Computed properties of SrCd3Se4 (Pm-3m)

SrCd3Se4 was built from BaO (Fm-3m) by replacing 75% of the Ba by Cd in an ordered pattern, then replacing O by Se, then replacing Ba by Sr.

The geometry is from PBE (VASP, 450 eV cutoff) under symmetry constraints. Values from the machine-learned potential PET-OMat-S follow a separate relaxation.

Computing times, on virtual CPUs of a shared server
Method | k-points | One run
PBE (VASP) | 6×6×6 | 1.7 min on 1 CPU
PET-OMat-S | n/a | under 1 s on 1 CPU
One run is the wall time to compute the 8-atom cell from scratch, at fixed geometry with those k-points, plus any analysis of its bands, orbitals and charges, which differs between methods.

A machine-learned potential finds that this structure, once disturbed, distorts and gains at least 79 meV per atom. The density of states is a broadened average over interpolated bands, and can be 20% or more from the value at the Fermi level itself. The orbitals' densities at the program's own Fermi level add up to more than the PBE density of states. Two such values in three are over 10% too low, and some by half.

Property | Method and value
Formation energy (eV/atom) | PBE gives −0.807, PET-OMat-S gives −0.812
Volume per atom (Å³) | PBE gives 25.83, PET-OMat-S gives 25.87
Bulk modulus (GPa) | PET-OMat-S gives 53
Density of states at E_F (states/eV per atom) | PBE gives 0.14

It has no band gap in PBE, and the states at the Fermi level are mainly Se p.

At 0 K, PET-OMat-S finds it unstable, with imaginary vibration in a supercell of 64 atoms (down to 80i cm⁻¹).

Cubic, Pm-3m (No. 221), with a = 5.912 Å
Se 3c (0, 1/2, 1/2), 1a (0, 0, 0)
Cd 3d (0, 0, 1/2)
Sr 1b (1/2, 1/2, 1/2)